Crystal record: V4As2CN (P-3m1)

This crystal was modelled from V4Au2CN (P-3m1) by replacing Au by As.

How was it computed?
Structure relaxed by r2SCAN in a DFT program. Relaxed separately: the hybrid HSE06.

Computing times, on virtual CPUs of a shared AMD EPYC server
Method | k-points | One run
r2SCAN | 16×16×3 | 43 s on 1 CPU
r2SCAN+SOC | 16×16×3 | 2.7 min on 2 CPUs
HSE06 | 13×13×3 | 39 s on 6 CPUs
PBEsol+DMFT (w2dynamics) | 16×16×4 | not given
One run is the wall time to compute the 8-atom cell from scratch, at fixed geometry with those k-points, plus any analysis of its bands, orbitals and charges, which differs between methods. DMFT's k-points and times are for primitive cells, which can have fewer atoms, and one run covers its bands and all the iterations of its loop.

The formation energy's elemental references include diamond-cubic C. The resistivity is only the part that phonons cause in a perfect, ordered crystal, by the Boltzmann equation with harmonic phonons and no thermal expansion. In tests, half of 74 compounds measured 1.1 to 2 times r2SCAN's value, or 1.2 to 2.1 times PBEsol's, in part from their defects. A quarter measured more, carbides often several times as much, and a few about a third less than was computed. With a mean free path under about 3 nm a real metal's resistivity begins to saturate. That is left out, and may be why PBEsol puts titanium's and vanadium's about 25% high. Vanadium's is 60% high in r2SCAN, which makes its coupling too strong. The mean over directions is the inverse of the mean conductivity, and is near a polycrystal's value. HSE06 tends to make a metal's bands too wide and its moments too large, so a GGA is often nearer to measurement.

Where are the atoms?
{"space_group": "P-3m1 (No. 164)", "abc_angstrom": [3.098, 3.098, 11.266], "angles": [90, 90, 120], "sites": [["C", "1a", 0, 0, 0], ["N", "1b", 0, 0, 0.5], ["V", "2d", 0.3333, 0.6667, 0.0915], ["V", "2d", 0.3333, 0.6667, 0.4124], ["As", "2d", 0.6667, 0.3333, 0.2517]]}

What does the calculation predict?
Property | r2SCAN | HSE06
Formation energy (eV/atom) | −0.745 | −0.737
Volume per atom (Å³) | 11.71 | 11.46
Resistivity from phonons at 300 K (mean over directions), in μΩ cm | 61.9 | n/a

It has no band gap in r2SCAN, and the states at the Fermi level are mainly V d. It has none in HSE06 either. PBEsol in a DFT program disagrees on the resistivity from phonons at 300 K (mean over directions), giving 39.3 μΩ cm. Dynamical mean-field theory (PBEsol+DMFT in w2dynamics; U = 5.8 eV and J = 0.64 eV on V d; a static U of 2 eV on As p and 6 eV on N p) describes the paramagnet at 600 K. Such results depend on U and J, and some true Mott insulators stay metals. The paramagnet is a Fermi liquid. It has a mass enhancement of 1.3 and no large unscreened d moment.

What is known of its stability?
At 0 K, r2SCAN finds no imaginary vibration in a supercell of 400 atoms.